Relaxed structures: CaPb4Te2Se3

In CaPb4Te2Se3, every Ca atom was replaced by Zn, Sr or Cd. Each began in the structure of CaPb4Te2Se3, and the atoms and the lattice relaxed within its symmetry.

ZnPb4Te2Se3 (Cm), unstable to distortion according to a learned potential, relaxed in PBEsol (VASP):
{"group": "Cm", "cell": {"a": 13.403, "b": 6.129, "c": 9.645, "beta": 132.7}, "sites": [["Pb", "2a", 0.1239, 0.5, 0.8132], ["Pb", "2a", 0.1964, 0, 0.5942], ["Pb", "2a", 0.2965, 0.5, 0.3982], ["Pb", "2a", 0.4025, 0, 0.2054], ["Se", "2a", 0.1823, 0.5, 0.5661], ["Se", "2a", 0.2829, 0, 0.3836], ["Se", "2a", 0.4075, 0.5, 0.1661], ["Te", "2a", 0.0726, 0, 0.8165], ["Te", "2a", 0.4925, 0, 0.9845], ["Zn", "2a", 0.0429, 0, 0.0722]]}

ZnPb4Te2Se3 (Cm), unstable to distortion according to a learned potential, relaxed in r2SCAN (VASP):
{"group": "Cm", "cell": {"a": 13.621, "b": 6.232, "c": 9.758, "beta": 132.5}, "sites": [["Pb", "2a", 0.1274, 0.5, 0.8191], ["Pb", "2a", 0.2014, 0, 0.5961], ["Pb", "2a", 0.2977, 0.5, 0.4062], ["Pb", "2a", 0.4037, 0, 0.2039], ["Se", "2a", 0.178, 0.5, 0.5605], ["Se", "2a", 0.2783, 0, 0.38], ["Se", "2a", 0.4066, 0.5, 0.1601], ["Te", "2a", 0.072, 0, 0.818], ["Te", "2a", 0.4917, 0, 0.9838], ["Zn", "2a", 0.0432, 0, 0.0723]]}

SrPb4Te2Se3 (Cm), relaxed in PBEsol (VASP):
{"group": "Cm", "cell": {"a": 14.015, "b": 6.293, "c": 9.912, "beta": 134.95}, "sites": [["Pb", "2a", 0.1134, 0.5, 0.4194], ["Pb", "2a", 0.1859, 0, 0.7796], ["Pb", "2a", 0.3091, 0.5, 0.2047], ["Pb", "2a", 0.3988, 0, 0.5982], ["Se", "2a", 0.1047, 0, 0.4021], ["Se", "2a", 0.1947, 0.5, 0.8005], ["Se", "2a", 0.4007, 0.5, 0.5992], ["Sr", "2a", 0.4874, 0.5, 0.9918], ["Te", "2a", 0.0031, 0.5, 0.0074], ["Te", "2a", 0.3022, 0, 0.197]]}

SrPb4Te2Se3 (Cm), relaxed in r2SCAN (VASP):
{"group": "Cm", "cell": {"a": 14.197, "b": 6.38, "c": 10.04, "beta": 134.96}, "sites": [["Pb", "2a", 0.1132, 0.5, 0.4183], ["Pb", "2a", 0.1839, 0, 0.7777], ["Pb", "2a", 0.3077, 0.5, 0.2024], ["Pb", "2a", 0.3992, 0, 0.5982], ["Se", "2a", 0.1051, 0, 0.4031], ["Se", "2a", 0.1955, 0.5, 0.8009], ["Se", "2a", 0.4013, 0.5, 0.6007], ["Sr", "2a", 0.4883, 0.5, 0.9934], ["Te", "2a", 0.0029, 0.5, 0.0072], ["Te", "2a", 0.303, 0, 0.1982]]}

CdPb4Te2Se3 (Cm), relaxed in HSE06 (VASP):
{"group": "Cm", "cell": {"a": 13.773, "b": 6.242, "c": 9.831, "beta": 132.92}, "sites": [["Cd", "2a", 0.0346, 0, 0.0588], ["Pb", "2a", 0.1256, 0.5, 0.8186], ["Pb", "2a", 0.1995, 0, 0.5906], ["Pb", "2a", 0.297, 0.5, 0.4049], ["Pb", "2a", 0.4056, 0, 0.2115], ["Se", "2a", 0.1805, 0.5, 0.565], ["Se", "2a", 0.291, 0, 0.3936], ["Se", "2a", 0.3998, 0.5, 0.1744], ["Te", "2a", 0.0778, 0, 0.8021], ["Te", "2a", 0.4886, 0, 0.9805]]}

CdPb4Te2Se3 (Cm), relaxed in PBEsol (VASP):
{"group": "Cm", "cell": {"a": 13.642, "b": 6.154, "c": 9.725, "beta": 133.77}, "sites": [["Cd", "2a", 0.0232, 0, 0.0443], ["Pb", "2a", 0.1152, 0.5, 0.8054], ["Pb", "2a", 0.1935, 0, 0.5855], ["Pb", "2a", 0.2965, 0.5, 0.3982], ["Pb", "2a", 0.408, 0, 0.217], ["Se", "2a", 0.1965, 0.5, 0.5876], ["Se", "2a", 0.2916, 0, 0.3912], ["Se", "2a", 0.3992, 0.5, 0.1794], ["Te", "2a", 0.0862, 0, 0.8076], ["Te", "2a", 0.49, 0, 0.9839]]}

SrPb4Te2Se3 (Cm), held on the lattice of CaPb4Te2Se3, relaxed in HSE06 (VASP):
{"group": "Cm", "cell": {"a": 14.038, "b": 6.307, "c": 9.915, "beta": 134.91}, "sites": [["Pb", "2a", 0.1055, 0.5, 0.4142], ["Pb", "2a", 0.1947, 0, 0.8079], ["Pb", "2a", 0.301, 0.5, 0.1996], ["Pb", "2a", 0.4053, 0, 0.5906], ["Se", "2a", 0.2022, 0.5, 0.8067], ["Se", "2a", 0.3013, 0, 0.2019], ["Se", "2a", 0.3934, 0.5, 0.5887], ["Sr", "2a", 0.4954, 0.5, 0.9835], ["Te", "2a", 0.1055, 0, 0.4082], ["Te", "2a", 0.4957, 0, 0.9987]]}

SrPb4Te2Se3 (Cm), held on the lattice of CaPb4Te2Se3, relaxed in PBEsol (VASP):
{"group": "Cm", "cell": {"a": 13.89, "b": 6.218, "c": 9.819, "beta": 134.94}, "sites": [["Pb", "2a", 0.1041, 0.5, 0.7941], ["Pb", "2a", 0.1935, 0, 0.58], ["Pb", "2a", 0.3004, 0.5, 0.4017], ["Pb", "2a", 0.4064, 0, 0.2194], ["Se", "2a", 0.2034, 0.5, 0.599], ["Se", "2a", 0.3016, 0, 0.401], ["Se", "2a", 0.3937, 0.5, 0.1992], ["Sr", "2a", 0.496, 0.5, 0.0092], ["Te", "2a", 0.1054, 0, 0.8041], ["Te", "2a", 0.4956, 0, 0.9922]]}

SrPb4Te2Se3 (Cm), held on the lattice of CaPb4Te2Se3, relaxed in r2SCAN (VASP):
{"group": "Cm", "cell": {"a": 14.076, "b": 6.302, "c": 9.941, "beta": 134.93}, "sites": [["Pb", "2a", 0.1046, 0.5, 0.4137], ["Pb", "2a", 0.1944, 0, 0.8077], ["Pb", "2a", 0.3008, 0.5, 0.2], ["Pb", "2a", 0.4062, 0, 0.5917], ["Se", "2a", 0.2027, 0.5, 0.8072], ["Se", "2a", 0.3008, 0, 0.2016], ["Se", "2a", 0.3943, 0.5, 0.5895], ["Sr", "2a", 0.4953, 0.5, 0.9831], ["Te", "2a", 0.1051, 0, 0.407], ["Te", "2a", 0.4958, 0, 0.9985]]}
